Relaxed structures: SrCaAgBi

In SrCaAgBi, one Bi atom in 8 was replaced by Se or Sn. All runs used one cell of 32 atoms, in which the atoms and the lattice relaxed.

SrCaAgBi (F-43m), relaxed in optPBE-vdW (VASP):
{"group": "F-43m", "cell": {"a": 7.885}, "sites": [["Ag", "4d", 0.25, 0.25, 0.75], ["Bi", "4c", 0.25, 0.25, 0.25], ["Ca", "4b", 0, 0, 0.5], ["Sr", "4a", 0, 0, 0]]}

SrCaAgBi (F-43m), relaxed in r2SCAN+D3(BJ)-ATM (our DFT code):
{"group": "F-43m", "cell": {"a": 7.79}, "sites": [["Ag", "4d", 0.25, 0.25, 0.75], ["Bi", "4c", 0.25, 0.25, 0.25], ["Ca", "4b", 0, 0, 0.5], ["Sr", "4a", 0, 0, 0]]}

SrCaAgBi (F-43m), relaxed in HSE06 (VASP):
{"group": "F-43m", "cell": {"a": 7.901}, "sites": [["Ag", "4d", 0.25, 0.25, 0.75], ["Bi", "4c", 0.25, 0.25, 0.25], ["Ca", "4b", 0, 0, 0.5], ["Sr", "4a", 0, 0, 0]]}

Se substituting for Bi in SrCaAgBi (F-43m), 1 in 8, relaxed in r2SCAN (our DFT code):
{"group": "F-43m", "cell": {"a": 15.611}, "sites": [["Ag", "4c", 0.25, 0.25, 0.25], ["Ag", "4d", 0.25, 0.25, 0.75], ["Ag", "24f", 0, 0, 0.2531], ["Bi", "4b", 0, 0, 0.5], ["Bi", "24g", 0.0009, 0.25, 0.25], ["Ca", "16e", 0.1234, 0.1234, 0.8766], ["Ca", "16e", 0.1274, 0.1274, 0.3726], ["Se", "4a", 0, 0, 0], ["Sr", "16e", 0.1204, 0.1204, 0.1204], ["Sr", "16e", 0.1263, 0.1263, 0.6263]]}

Se substituting for Bi in SrCaAgBi (F-43m), 1 in 8, relaxed in PBEsol (our DFT code):
{"group": "F-43m", "cell": {"a": 15.394}, "sites": [["Ag", "4c", 0.25, 0.25, 0.25], ["Ag", "4d", 0.25, 0.25, 0.75], ["Ag", "24f", 0, 0, 0.2543], ["Bi", "4b", 0, 0, 0.5], ["Bi", "24g", 0.001, 0.25, 0.25], ["Ca", "16e", 0.1225, 0.1225, 0.8775], ["Ca", "16e", 0.1266, 0.1266, 0.3734], ["Se", "4a", 0, 0, 0], ["Sr", "16e", 0.1204, 0.1204, 0.1204], ["Sr", "16e", 0.1262, 0.1262, 0.6262]]}

Se substituting for Bi in SrCaAgBi (F-43m), 1 in 8, relaxed in optPBE-vdW (VASP):
{"group": "F-43m", "cell": {"a": 15.697}, "sites": [["Ag", "4c", 0.25, 0.25, 0.25], ["Ag", "4d", 0.25, 0.25, 0.75], ["Ag", "24f", 0, 0, 0.2521], ["Bi", "4b", 0, 0, 0.5], ["Bi", "24g", 0.0008, 0.25, 0.25], ["Ca", "16e", 0.1236, 0.1236, 0.8764], ["Ca", "16e", 0.1271, 0.1271, 0.3729], ["Se", "4a", 0, 0, 0], ["Sr", "16e", 0.1207, 0.1207, 0.1207], ["Sr", "16e", 0.126, 0.126, 0.626]]}

Se substituting for Bi in SrCaAgBi (F-43m), 1 in 8, relaxed in r2SCAN+D3(BJ)-ATM (our DFT code):
{"group": "F-43m", "cell": {"a": 15.497}, "sites": [["Ag", "4c", 0.25, 0.25, 0.25], ["Ag", "4d", 0.25, 0.25, 0.75], ["Ag", "24f", 0, 0, 0.2536], ["Bi", "4b", 0, 0, 0.5], ["Bi", "24g", 0.0009, 0.25, 0.25], ["Ca", "16e", 0.1226, 0.1226, 0.8774], ["Ca", "16e", 0.127, 0.127, 0.373], ["Se", "4a", 0, 0, 0], ["Sr", "16e", 0.1204, 0.1204, 0.1204], ["Sr", "16e", 0.1264, 0.1264, 0.6264]]}

Sn substituting for Bi in SrCaAgBi (F-43m), 1 in 8, relaxed in r2SCAN (our DFT code):
{"group": "F-43m", "cell": {"a": 15.629}, "sites": [["Ag", "4c", 0.25, 0.25, 0.25], ["Ag", "4d", 0.25, 0.25, 0.75], ["Ag", "24f", 0, 0, 0.2453], ["Bi", "4b", 0, 0, 0.5], ["Bi", "24g", 0.0001, 0.25, 0.25], ["Ca", "16e", 0.1236, 0.1236, 0.8764], ["Ca", "16e", 0.1249, 0.1249, 0.3751], ["Sn", "4a", 0, 0, 0], ["Sr", "16e", 0.1242, 0.1242, 0.1242], ["Sr", "16e", 0.1248, 0.1248, 0.6248]]}

Sn substituting for Bi in SrCaAgBi (F-43m), 1 in 8, relaxed in PBEsol (our DFT code):
{"group": "F-43m", "cell": {"a": 15.426}, "sites": [["Ag", "4c", 0.25, 0.25, 0.25], ["Ag", "4d", 0.25, 0.25, 0.75], ["Ag", "24f", 0, 0, 0.2458], ["Bi", "4b", 0, 0, 0.5], ["Bi", "24g", 0.0001, 0.25, 0.25], ["Ca", "16e", 0.1238, 0.1238, 0.8762], ["Ca", "16e", 0.125, 0.125, 0.375], ["Sn", "4a", 0, 0, 0], ["Sr", "16e", 0.1241, 0.1241, 0.1241], ["Sr", "16e", 0.1248, 0.1248, 0.6248]]}

Sn substituting for Bi in SrCaAgBi (F-43m), 1 in 8, relaxed in optPBE-vdW (VASP):
{"group": "F-43m", "cell": {"a": 15.714}, "sites": [["Ag", "4c", 0.25, 0.25, 0.25], ["Ag", "4d", 0.25, 0.25, 0.75], ["Ag", "24f", 0, 0, 0.2467], ["Bi", "4b", 0, 0, 0.5], ["Bi", "24g", 0.0001, 0.25, 0.25], ["Ca", "16e", 0.1236, 0.1236, 0.8764], ["Ca", "16e", 0.125, 0.125, 0.375], ["Sn", "4a", 0, 0, 0], ["Sr", "16e", 0.124, 0.124, 0.124], ["Sr", "16e", 0.1249, 0.1249, 0.6249]]}

Sn substituting for Bi in SrCaAgBi (F-43m), 1 in 8, relaxed in r2SCAN+D3(BJ)-ATM (our DFT code):
{"group": "F-43m", "cell": {"a": 15.526}, "sites": [["Ag", "4c", 0.25, 0.25, 0.25], ["Ag", "4d", 0.25, 0.25, 0.75], ["Ag", "24f", 0, 0, 0.2453], ["Bi", "4b", 0, 0, 0.5], ["Bi", "24g", 0.0001, 0.25, 0.25], ["Ca", "16e", 0.1237, 0.1237, 0.8763], ["Ca", "16e", 0.1249, 0.1249, 0.3751], ["Sn", "4a", 0, 0, 0], ["Sr", "16e", 0.1242, 0.1242, 0.1242], ["Sr", "16e", 0.1248, 0.1248, 0.6248]]}

Sn substituting for Bi in SrCaAgBi (F-43m), 1 in 8, relaxed in HSE06 (VASP):
{"group": "F-43m", "cell": {"a": 15.754}, "sites": [["Ag", "4c", 0.25, 0.25, 0.25], ["Ag", "4d", 0.25, 0.25, 0.75], ["Ag", "24f", 0, 0, 0.2464], ["Bi", "4b", 0, 0, 0.5], ["Bi", "24g", 0, 0.25, 0.25], ["Ca", "16e", 0.1222, 0.1222, 0.8778], ["Ca", "16e", 0.124, 0.124, 0.376], ["Sn", "4a", 0, 0, 0], ["Sr", "16e", 0.1246, 0.1246, 0.1246], ["Sr", "16e", 0.1255, 0.1255, 0.6255]]}
